Relaxed structures: Sb2Te3

Hydrostatic pressure was applied to Sb2Te3. The atoms and the lattice relaxed at each pressure.

Sb2Te3 (R-3m), at 1 GPa, relaxed in PBE+D3(BJ) (VASP):
{"group": "R-3m", "cell": {"a": 4.247, "c": 29.536}, "sites": [["Sb", "6c", 0, 0, 0.3994], ["Te", "3a", 0, 0, 0], ["Te", "6c", 0, 0, 0.2091]]}
